Relaxed structures: Sr2CoB2O6

In Sr2CoB2O6, one Sr atom in 6 was replaced by La or Lu. All runs used one cell of 33 atoms, in which the atoms and the lattice relaxed.

Sr2CoB2O6 (C2/m), spin-polarized, not the ground state, relaxed in r2SCAN:
{"group": "C2/m", "cell": {"a": 9.15, "b": 5.11, "c": 6.07, "beta": 117.9}, "sites": [["B", "4i", 0.0573, 0.5, 0.7628], ["Co", "2a", 0, 0, 0], ["O", "4i", 0.2228, 0.5, 0.8351], ["O", "8j", 0.0299, 0.2678, 0.2728], ["Sr", "4i", 0.2079, 0, 0.6866]]}

Sr2CoB2O6 (C2/m), spin-polarized, not the ground state, relaxed in PBEsol:
{"group": "C2/m", "cell": {"a": 9.114, "b": 5.079, "c": 6.008, "beta": 117.75}, "sites": [["B", "4i", 0.0568, 0.5, 0.762], ["Co", "2a", 0, 0, 0], ["O", "4i", 0.2232, 0.5, 0.8356], ["O", "8j", 0.0315, 0.266, 0.2742], ["Sr", "4i", 0.2082, 0, 0.6882]]}

Sr2CoB2O6 (C2/m), spin-polarized, not the ground state, relaxed in HSE06:
{"group": "C2/m", "cell": {"a": 9.14, "b": 5.112, "c": 6.13, "beta": 118.12}, "sites": [["B", "4i", 0.0571, 0.5, 0.7636], ["Co", "2a", 0, 0, 0], ["O", "4i", 0.2231, 0.5, 0.8383], ["O", "8j", 0.03, 0.2683, 0.2727], ["Sr", "4i", 0.2078, 0, 0.6875]]}

Sr2CoB2O6 (C2/m), spin-polarized, not the ground state, relaxed in HISS:
{"group": "C2/m", "cell": {"a": 9.122, "b": 5.098, "c": 6.086, "beta": 118.14}, "sites": [["B", "4i", 0.0575, 0.5, 0.7629], ["Co", "2a", 0, 0, 0], ["O", "4i", 0.223, 0.5, 0.8371], ["O", "8j", 0.0294, 0.2686, 0.2726], ["Sr", "4i", 0.2078, 0, 0.6859]]}

La substituting for Sr in Sr2CoB2O6 (C2/m), 1 in 6, spin-polarized, not the ground state, relaxed in r2SCAN:
33
Lattice="-2.8481 0 5.3617 6.3552 0 5.4667 -4.6016 7.6474 -0.0525" pbc="T T T"
Co -0.005 0 0.024
B -1.145 2.543 1.308
O -0.465 1.353 1.573
Sr -2.766 5.062 1.629
La -0.12 0 3.741
Sr -0.059 5.116 3.727
O -2.359 1.348 3.846
O -2.455 6.471 3.844
O 2.147 1.176 3.897
O -2.363 3.725 3.893
O 2.239 3.922 3.945
B 2.865 0 4.104
B -1.682 2.54 4.075
O -4.977 5.149 4.436
O 4.154 0 4.525
O -0.375 2.499 4.489
Co 1.755 2.563 5.423
Co -2.847 5.085 5.37
O -0.677 0 6.211
O 3.927 2.538 6.309
O -0.675 5.11 6.256
B 0.609 0 6.694
B 0.608 5.104 6.722
O 1.283 1.188 6.908
O -3.3 3.726 6.872
O 1.302 3.922 6.924
O -3.319 6.459 6.856
Sr 3.556 0 7.05
Sr -1.013 2.585 7.043
O 1.289 6.294 6.987
Sr 1.694 2.531 9.141
O -0.606 6.299 9.26
B 0.072 5.108 9.489

La substituting for Sr in Sr2CoB2O6 (C2/m), 1 in 6, spin-polarized, not the ground state, relaxed in PBEsol:
33
Lattice="-2.8081 0 5.3018 6.3382 0 5.444 -4.5732 7.6018 -0.0711" pbc="T T T"
Co 0.016 0 0.029
B -1.127 2.526 1.293
O -0.437 1.334 1.553
Sr -2.735 5.023 1.597
La -0.1 0 3.714
Sr -0.053 5.086 3.703
O -2.343 1.326 3.806
O -2.347 3.708 3.841
O -2.431 6.425 3.791
O 2.142 1.177 3.862
O 2.226 3.894 3.912
B -1.659 2.523 4.029
B 2.866 0 4.073
O -0.35 2.481 4.443
O -4.923 5.121 4.372
O 4.157 0 4.503
Co -2.817 5.059 5.307
Co 1.756 2.542 5.378
O -0.66 0 6.153
O -0.648 5.084 6.2
O 3.925 2.518 6.271
B 0.63 0 6.642
B 0.638 5.076 6.666
O -3.238 3.711 6.802
O -3.263 6.412 6.788
O 1.31 1.189 6.859
O 1.335 3.891 6.873
O 1.328 6.268 6.926
Sr 3.564 0 6.995
Sr -0.97 2.579 6.97
Sr 1.712 2.516 9.076
O -0.578 6.276 9.179
B 0.106 5.079 9.402

La substituting for Sr in Sr2CoB2O6 (C2/m), 1 in 6, spin-polarized, not the ground state, relaxed in HSE06:
33
Lattice="-2.874 0 5.4417 6.3072 0 5.4921 -4.5906 7.6458 -0.0252" pbc="T T T"
B -1.159 2.548 1.333
O -0.495 1.379 1.658
Sr -2.796 5.095 1.673
La -0.226 0 3.802
O -2.352 1.376 3.84
Sr -0.062 5.174 3.772
O 2.064 1.178 3.934
O -2.527 6.468 3.909
O -2.371 3.741 3.994
O 2.22 3.905 4.019
B 2.774 0 4.123
B -1.691 2.548 4.146
O 4.064 0 4.514
O -0.4 2.5 4.605
O -4.991 5.146 4.58
Co -2.884 5.08 5.45
Co -2.798 0 5.477
Co 1.707 2.565 5.475
O -0.679 0 6.312
O 3.88 2.541 6.315
O -0.711 5.105 6.289
B 0.609 0 6.751
B 0.558 5.098 6.8
O 1.284 1.189 6.949
O -3.306 6.457 6.924
O -3.346 3.741 6.956
O 1.245 3.905 6.981
Sr 3.578 0 7.05
Sr -1.079 2.55 7.14
O 1.222 6.267 7.125
Sr 1.655 2.472 9.239
O -0.635 6.27 9.307
B 0.026 5.098 9.612

La substituting for Sr in Sr2CoB2O6 (C2/m), 1 in 6, spin-polarized, not the ground state, relaxed in HISS:
33
Lattice="-2.871 0 5.4184 6.2574 0 5.4454 -4.5642 7.6369 -0.0135" pbc="T T T"
Co 0.021 0 0.026
B -1.173 2.546 1.331
O -0.512 1.384 1.655
Sr -2.786 5.094 1.673
Sr -0.065 5.159 3.741
La -0.22 0 3.774
O -2.337 1.382 3.823
O 2.065 1.173 3.911
O -2.499 6.464 3.897
O -2.352 3.738 3.968
O 2.213 3.899 3.982
B 2.773 0 4.097
B -1.678 2.549 4.119
O 4.057 0 4.488
O -0.392 2.501 4.579
O -4.956 5.136 4.565
Co 1.697 2.562 5.442
Co -2.867 5.075 5.429
O -0.701 0 6.272
O 3.819 2.539 6.269
O -0.745 5.098 6.256
B 0.577 0 6.72
B 0.52 5.09 6.763
O 1.248 1.184 6.916
O -3.359 3.734 6.919
O 1.205 3.903 6.933
O -3.317 6.453 6.902
Sr 3.526 0 7.025
Sr -1.093 2.542 7.105
O 1.181 6.253 7.087
Sr 1.628 2.478 9.173
O -0.644 6.254 9.255
B 0.015 5.088 9.55

Lu substituting for Sr in Sr2CoB2O6 (C2/m), 1 in 6, spin-polarized, not the ground state, relaxed in r2SCAN:
33
Lattice="-2.8202 0 5.3002 6.3927 0 5.4612 -4.6065 7.578 -0.0805" pbc="T T T"
B -1.072 2.486 1.347
Sr -2.745 4.995 1.618
O -0.4 1.306 1.699
Lu -0.165 0 3.669
Sr -0.03 5.112 3.716
O -2.671 6.426 3.744
O 1.935 1.152 3.824
O -2.282 1.298 3.826
O -2.344 3.678 3.844
O 2.262 3.9 3.924
B 2.682 0 4.037
B -1.636 2.507 4.046
O -4.946 5.081 4.378
O 3.968 0 4.454
O -0.34 2.497 4.459
Co 1.695 2.549 5.35
Co -2.912 5.029 5.269
Co -2.683 0 5.413
O -0.513 0 5.909
O -0.55 5.115 6.222
O 4.056 2.463 6.302
B 0.703 0 6.549
B 0.714 5.092 6.727
O -3.208 3.681 6.802
O -3.269 6.391 6.771
O 1.337 1.187 6.852
O 1.399 3.897 6.882
Sr 3.632 0 6.996
Sr -0.959 2.583 6.999
O 1.386 6.272 7.08
Sr 1.756 2.466 9.097
O -0.495 6.28 9.207
B 0.15 5.071 9.426

Lu substituting for Sr in Sr2CoB2O6 (C2/m), 1 in 6, spin-polarized, not the ground state, relaxed in PBEsol:
33
Lattice="-2.7738 0 5.2262 6.439 0 5.4656 -4.6064 7.5357 -0.1197" pbc="T T T"
B -1.028 2.471 1.329
Sr -2.714 4.949 1.574
O -0.345 1.289 1.682
Lu -0.116 0 3.631
Sr -0.015 5.078 3.695
O -2.663 6.383 3.678
O 1.943 1.152 3.798
O -2.279 1.278 3.79
O -2.333 3.661 3.768
O 2.273 3.875 3.888
B 2.698 0 4.018
B -1.621 2.492 3.99
O -4.924 5.057 4.277
O 3.983 0 4.442
O -0.317 2.479 4.396
Co -2.902 5.003 5.183
Co 1.705 2.533 5.303
Co -2.588 0 5.354
O -0.467 0 5.865
O -0.461 5.098 6.171
O 4.146 2.438 6.291
B 0.758 0 6.505
O -3.116 3.67 6.708
B 0.805 5.065 6.674
O -3.206 6.347 6.685
O 1.4 1.188 6.805
O 1.49 3.866 6.827
Sr -0.881 2.587 6.919
Sr 3.691 0 6.955
O 1.487 6.247 7.028
Sr 1.818 2.457 9.041
O -0.446 6.258 9.136
B 0.211 5.043 9.336

Lu substituting for Sr in Sr2CoB2O6 (C2/m), 1 in 6, spin-polarized, not the ground state, relaxed in HSE06:
33
Lattice="-2.8671 0 5.373 6.3884 0 5.4773 -4.6277 7.5681 -0.0522" pbc="T T T"
B -1.081 2.482 1.369
Sr -2.795 5.005 1.665
O -0.421 1.325 1.773
Lu -0.26 0 3.705
O -2.268 1.317 3.84
Sr -0.031 5.16 3.761
O -2.755 6.414 3.806
O 1.873 1.155 3.858
O -2.385 3.69 3.918
O 2.242 3.878 3.97
B 2.609 0 4.057
B -1.661 2.526 4.111
O 3.899 0 4.447
O -5.006 5.011 4.517
O -0.379 2.557 4.569
Co -3.013 5.014 5.33
Co 1.615 2.554 5.383
Co -2.676 0 5.512
O -0.503 0 5.965
O 4.058 2.45 6.311
O -0.57 5.118 6.259
B 0.708 0 6.588
B 0.679 5.086 6.794
O -3.287 6.381 6.834
O 1.34 1.187 6.887
O -3.269 3.685 6.873
O 1.359 3.883 6.925
Sr 3.663 0 6.995
Sr -1.035 2.563 7.09
O 1.339 6.243 7.198
Sr 1.73 2.408 9.186
O -0.507 6.251 9.265
B 0.1 5.042 9.536

Lu substituting for Sr in Sr2CoB2O6 (C2/m), 1 in 6, spin-polarized, not the ground state, relaxed in HISS:
33
Lattice="-2.8619 0 5.3624 6.2823 0 5.4163 -4.5721 7.5649 -0.0269" pbc="T T T"
Co 0.118 0 0.109
B -1.118 2.484 1.366
Sr -2.775 5.017 1.668
O -0.459 1.329 1.754
Lu -0.266 0 3.687
Sr -0.042 5.143 3.73
O 1.877 1.15 3.837
O -2.253 1.323 3.822
O -2.695 6.415 3.81
O -2.355 3.687 3.911
O 2.217 3.878 3.938
B 2.609 0 4.031
B -1.642 2.523 4.091
O 3.892 0 4.425
O -0.366 2.54 4.549
O -4.938 5.025 4.522
Co -2.952 5.019 5.336
Co 1.62 2.546 5.363
O -0.554 0 5.933
O -0.658 5.106 6.228
O 3.914 2.459 6.255
B 0.643 0 6.566
B 0.592 5.081 6.755
O -3.302 6.382 6.837
O 1.27 1.183 6.864
O -3.299 3.677 6.857
O 1.273 3.887 6.884
Sr 3.56 0 6.969
Sr -1.065 2.548 7.057
O 1.251 6.235 7.144
Sr 1.668 2.422 9.119
O -0.543 6.242 9.211
B 0.069 5.042 9.48
